Relaxed structures: YAlO3

Biaxial strain was applied to YAlO3 in the (0001) plane. Positive strain is tensile. The atoms and the rest of the lattice relaxed, so that the only stress is the imposed one.

YAlO3 (R-3), +0.5% biaxial strain in the (0001) plane, relaxed in PBEsol (VASP):
{"group": "R-3", "cell": {"a": 5.232, "c": 14.251}, "sites": [["Al", "6c", 0, 0, 0.3449], ["O", "18f", 0.016, 0.394, 0.9243], ["Y", "6c", 0, 0, 0.1317]]}

YAlO3 (R-3), +1% biaxial strain in the (0001) plane, relaxed in PBEsol (VASP):
{"group": "R-3", "cell": {"a": 5.258, "c": 14.198}, "sites": [["Al", "6c", 0, 0, 0.3453], ["O", "18f", 0.0164, 0.6226, 0.9242], ["Y", "6c", 0, 0, 0.1318]]}

YAlO3 (R-3), +1.5% biaxial strain in the (0001) plane, relaxed in PBEsol (VASP):
{"group": "R-3", "cell": {"a": 5.284, "c": 14.147}, "sites": [["Al", "6c", 0, 0, 0.3456], ["O", "18f", 0.0168, 0.3935, 0.9242], ["Y", "6c", 0, 0, 0.1318]]}

YAlO3 (R-3), +1.5% biaxial strain in the (0001) plane, other dimensions held, relaxed in PBEsol (VASP):
{"group": "R-3", "cell": {"a": 5.284, "c": 14.305}, "sites": [["Al", "6c", 0, 0, 0.3451], ["O", "18f", 0.0167, 0.3929, 0.9245], ["Y", "6c", 0, 0, 0.1321]]}
